Relaxed structures: Fe2CoPt

Shear strain was applied to Fe2CoPt between [010] and [100]. The strain is the decrease of the right angle between them, in hundredths of a radian. Indices refer to the conventional cell of the ordered crystal (Cmcm). Only the atoms relaxed in the strained cells.

Fe2CoPt (Cmcm), +1.5% shear strain between [010] and [100], spin-polarized, relaxed in PBEsol (VASP):
{"group": "P2_1/m", "cell": {"a": 5.043, "b": 4.072, "c": 5.114, "beta": 111.78}, "sites": [["Co", "2e", 0.3378, 0.25, 0.6618], ["Fe", "2e", 0.1873, 0.75, 0.3936], ["Fe", "2e", 0.3933, 0.25, 0.1882], ["Pt", "2e", 0.1268, 0.75, 0.8759]]}

Fe2CoPt (Cmcm), +3% shear strain between [010] and [100], spin-polarized, relaxed in PBEsol (VASP):
{"group": "P2_1/m", "cell": {"a": 5.008, "b": 4.072, "c": 5.15, "beta": 111.78}, "sites": [["Co", "2e", 0.3375, 0.25, 0.6616], ["Fe", "2e", 0.1871, 0.75, 0.3938], ["Fe", "2e", 0.3931, 0.25, 0.1887], ["Pt", "2e", 0.1283, 0.75, 0.8773]]}

Fe2CoPt (Cmcm), +4.5% shear strain between [010] and [100], spin-polarized, relaxed in PBEsol (VASP):
{"group": "P2_1/m", "cell": {"a": 4.973, "b": 4.072, "c": 5.185, "beta": 111.79}, "sites": [["Co", "2e", 0.3373, 0.25, 0.6614], ["Fe", "2e", 0.187, 0.75, 0.3939], ["Fe", "2e", 0.393, 0.25, 0.1895], ["Pt", "2e", 0.1298, 0.75, 0.8786]]}
